Relaxed structures: NaLiCuF6

The Li and Cu atoms of NaLiCuF6 were arranged in different patterns on the sites that they share. All patterns used one cell of 18 atoms with 4 of these sites, and the atoms and the lattice relaxed.

NaLiCuF6 (P312), spin-polarized, relaxed in PBEsol (Quantum ESPRESSO):
{"group": "P312", "cell": {"a": 5.032, "c": 4.964}, "sites": [["Cu", "1f", "2/3", "1/3", 0.5], ["F", "6l", 0.3767, 0.0242, 0.7095], ["Li", "1d", "1/3", "2/3", 0.5], ["Na", "1a", 0, 0, 0]]}
